V2MoCoIr2Si3 (Amm2)

This crystal was derived from Ti2MoCo3Si3 (Amm2; itself made from TiCoSi by substitution) by replacing 66.7% of the Co by Ir in an ordered pattern, then replacing Ti by V.

We optimised the atoms and lattice with plane-wave PBEsol in VASP, keeping the symmetry. We then ran r2SCAN (Quantum ESPRESSO) on the result. For comparison we relaxed it with the machine-learned potential MACE-MPA-0.

Computing times, on virtual CPUs of a shared Intel Xeon server
Method | k-points | One run
PBEsol (VASP) | 9×7×7 | not given
r2SCAN (Quantum ESPRESSO) | 9×7×7 | 10 min on 16 CPUs
r2SCAN-L (VASP) | 9×7×7 | not given
MACE-MPA-0 | n/a | under 1 s on 1 CPU
One run is the wall time to compute the 9-atom cell from scratch, at fixed geometry with those k-points, plus any analysis of its bands, orbitals and charges, which differs between methods.

The density of states is a broadened average over interpolated bands, and can be 20% or more from the value at the Fermi level itself. The spins were started parallel, and another order may lie lower.

Property | PBEsol | MACE-MPA-0 | r2SCAN
Formation energy (eV/atom) | −0.584 | −0.584 | n/a
Spin moment per atom (μB) | 0.21 | n/a | 0.54
Volume per atom (Å³) | 13.17 | 13.25 | n/a
Bulk modulus (GPa) | n/a | 242 | n/a
Density of states at E_F (states/eV per atom) | 1.00 | n/a | 0.42

It has no band gap in PBEsol, and the states at the Fermi level are mainly V d and Mo d.

At 0 K, MACE-MPA-0 finds it unstable, with imaginary vibration in a supercell of 72 atoms (down to 50i cm⁻¹).

The crystal is orthorhombic (Amm2). Its primitive cell in JSON:
{"lattice_angstrom": [[3.6924, 0.0, 0.0], [0.0, 5.3023, 3.027], [0.0, -5.3023, 3.027]], "species": ["Si", "Si", "Si", "V", "V", "Ir", "Ir", "Co", "Mo"], "fractional": [[0.0, 0.331, 0.6539], [0.0, 0.6539, 0.331], [0.5, 0.0129, 0.0129], [0.5, 0.0021, 0.4172], [0.5, 0.4172, 0.0021], [0.0, 0.749, 0.0069], [0.0, 0.0069, 0.749], [0.0, 0.2497, 0.2497], [0.5, 0.5774, 0.5774]]}